Relaxed structures: W3Mo2S7Se3

Sheets with different numbers of layers were taken from layered W3Mo2S7Se3, stacked as in the bulk. Each sheet stands free in vacuum, and its atoms and in-plane lattice relaxed.

W3Mo2S7Se3 (Cm), relaxed in rVV10 (our DFT code):
{"group": "Cm", "cell": {"a": 24.298, "b": 3.257, "c": 7.358, "beta": 90.91}, "sites": [["Mo", "2a", 0.1999, 0, 0.3914], ["Mo", "2a", 0.3003, 0.5, 0.5978], ["S", "2a", 0.003, 0.5, 0.2429], ["S", "2a", 0.0675, 0.5, 0.874], ["S", "2a", 0.1005, 0, 0.4362], ["S", "2a", 0.1674, 0, 0.0748], ["S", "2a", 0.2666, 0.5, 0.2838], ["S", "2a", 0.3665, 0, 0.4863], ["S", "2a", 0.4668, 0.5, 0.6822], ["Se", "2a", 0.1964, 0.5, 0.6587], ["Se", "2a", 0.2978, 0, 0.8658], ["Se", "2a", 0.3996, 0.5, 0.0683], ["W", "2a", 0.0025, 0, 0.9949], ["W", "2a", 0.1014, 0.5, 0.1889], ["W", "2a", 0.4011, 0, 0.7983]]}

W3Mo2S7Se3 (Cm), relaxed in optB88-vdW (CP2K):
{"group": "Cm", "cell": {"a": 24.223, "b": 3.237, "c": 7.362, "beta": 91.39}, "sites": [["Mo", "2a", 0.1999, 0, 0.402], ["Mo", "2a", 0.3001, 0.5, 0.6087], ["S", "2a", 0.0337, 0, 0.316], ["S", "2a", 0.1338, 0.5, 0.5117], ["S", "2a", 0.2337, 0, 0.7148], ["S", "2a", 0.3329, 0.5, 0.924], ["S", "2a", 0.3993, 0.5, 0.5662], ["S", "2a", 0.4328, 0, 0.1247], ["S", "2a", 0.4965, 0, 0.7591], ["Se", "2a", 0.0999, 0, 0.9329], ["Se", "2a", 0.2018, 0.5, 0.135], ["Se", "2a", 0.3035, 0, 0.3425], ["W", "2a", 0.0989, 0.5, 0.2015], ["W", "2a", 0.3986, 0, 0.8116], ["W", "2a", 0.4974, 0.5, 0.0052]]}

A sheet of W3Mo2S7Se3 (Cm), 1 layer, relaxed in r2SCAN+D3(BJ) (our DFT code):
15
Lattice="13.981 -0.0009 0 -0.3682 3.1884 0 0 0 16.3663" pbc="T T F"
S 9.236 1.067 6.508
S 6.271 2.34 6.498
S 3.68 0.425 6.595
S 0.752 1.702 6.638
S 11.811 2.979 6.606
W 7.386 0.853 8.037
Mo 4.464 2.131 8.095
W 9.925 2.762 8.085
Mo 1.867 0.216 8.165
W 12.889 1.489 8.157
S 9.178 1.06 9.613
S 6.325 2.346 9.596
Se 3.763 0.435 9.819
Se 11.729 2.97 9.842
Se 0.754 1.703 9.867

A sheet of W3Mo2S7Se3 (Cm), 1 layer, relaxed in rVV10 (our DFT code):
15
Lattice="14.1679 -0.001 0 -0.3732 3.2313 0 0 0 16.3663" pbc="T T F"
S 9.36 1.081 6.481
S 6.354 2.371 6.471
S 3.729 0.431 6.572
S 0.762 1.725 6.616
S 11.969 3.019 6.582
W 7.484 0.864 8.032
Mo 4.524 2.16 8.092
W 10.056 2.799 8.082
Mo 1.893 0.219 8.164
W 13.062 1.508 8.156
S 9.3 1.074 9.633
S 6.41 2.377 9.615
Se 3.815 0.441 9.85
Se 0.765 1.726 9.9
Se 11.884 3.01 9.876

A sheet of W3Mo2S7Se3 (Cm), 1 layer, relaxed in optB88-vdW (CP2K):
15
Lattice="14.0817 -0.0007 0 -0.3708 3.2109 0 0 0 16.3663" pbc="T T F"
S 9.304 1.074 6.487
S 6.319 2.357 6.474
S 3.705 0.428 6.576
S 0.753 1.714 6.627
S 11.896 3.001 6.595
W 7.44 0.859 8.027
Mo 4.498 2.146 8.091
W 9.992 2.781 8.08
Mo 1.883 0.217 8.168
W 12.981 1.499 8.159
S 9.24 1.067 9.619
S 6.378 2.363 9.601
Se 3.797 0.438 9.848
Se 0.758 1.714 9.899
Se 11.806 2.99 9.87

A sheet of W3Mo2S7Se3 (Cm), 2 layers, relaxed in r2SCAN+D3(BJ) (our DFT code):
30
Lattice="13.9788 -0.0007 0 -0.3681 3.1876 0 0 0 22.7042" pbc="T T F"
S 9.222 1.065 6.523
S 6.273 2.339 6.51
S 3.68 0.425 6.582
S 0.738 1.7 6.615
S 11.788 2.976 6.598
Mo 1.858 0.215 8.142
W 7.378 0.852 8.055
W 12.877 1.487 8.143
Mo 4.457 2.13 8.09
W 9.914 2.76 8.096
S 9.173 1.059 9.631
S 6.309 2.344 9.61
Se 3.745 0.432 9.801
Se 0.747 1.701 9.841
Se 11.73 2.97 9.835
S 5.584 0.645 12.848
S 0.035 0.004 12.945
S 2.623 1.918 12.854
S 8.157 2.557 12.932
S 11.081 1.28 12.974
W 3.739 0.432 14.387
Mo 0.816 1.709 14.447
W 6.276 2.34 14.42
W 9.235 1.067 14.486
Mo 11.827 2.981 14.504
S 2.678 1.924 15.947
S 5.536 0.639 15.954
Se 0.108 0.012 16.166
Se 11.078 1.279 16.201
Se 8.08 2.548 16.174

A sheet of W3Mo2S7Se3 (Cm), 2 layers, relaxed in rVV10 (our DFT code):
30
Lattice="14.181 -0.0008 0 -0.3735 3.2339 0 0 0 22.7042" pbc="T T F"
S 3.735 0.431 6.544
S 9.355 1.08 6.486
S 6.366 2.374 6.472
S 0.748 1.725 6.577
S 11.956 3.019 6.561
W 7.485 0.864 8.04
Mo 1.885 0.218 8.123
W 13.062 1.508 8.126
Mo 4.524 2.161 8.072
W 10.055 2.8 8.082
S 9.304 1.074 9.641
S 6.399 2.378 9.617
Se 3.8 0.439 9.815
Se 0.759 1.726 9.856
Se 11.899 3.013 9.854
S 5.664 0.654 12.833
S 2.66 1.946 12.845
S 0.037 0.004 12.94
S 8.274 2.594 12.917
S 11.243 1.298 12.965
W 3.794 0.438 14.399
W 6.366 2.374 14.429
W 9.368 1.082 14.495
Mo 0.829 1.734 14.462
Mo 11.998 3.024 14.518
S 5.618 0.649 15.987
S 2.719 1.952 15.983
Se 0.109 0.013 16.213
Se 11.237 1.298 16.246
Se 8.196 2.585 16.216

A sheet of W3Mo2S7Se3 (Cm), 2 layers, relaxed in optB88-vdW (CP2K):
30
Lattice="14.095 -0.0004 0 -0.3711 3.2134 0 0 0 22.7042" pbc="T T F"
S 3.713 0.429 6.542
S 9.299 1.074 6.487
S 6.332 2.359 6.471
S 0.739 1.714 6.579
S 11.883 3 6.567
W 7.441 0.859 8.032
Mo 1.875 0.217 8.119
W 12.983 1.499 8.12
Mo 4.499 2.148 8.066
W 9.992 2.782 8.075
S 9.246 1.068 9.623
S 6.367 2.363 9.6
Se 3.781 0.437 9.805
Se 0.752 1.715 9.845
Se 11.823 2.994 9.84
S 5.629 0.65 12.845
S 2.646 1.934 12.857
S 8.224 2.578 12.935
S 0.035 0.004 12.953
S 11.171 1.29 12.984
W 3.772 0.436 14.399
W 6.324 2.358 14.431
W 9.31 1.075 14.503
Mo 0.824 1.723 14.467
Mo 11.926 3.005 14.528
S 5.58 0.644 15.978
S 2.709 1.941 15.975
Se 0.113 0.013 16.218
Se 8.14 2.568 16.215
Se 11.165 1.289 16.251
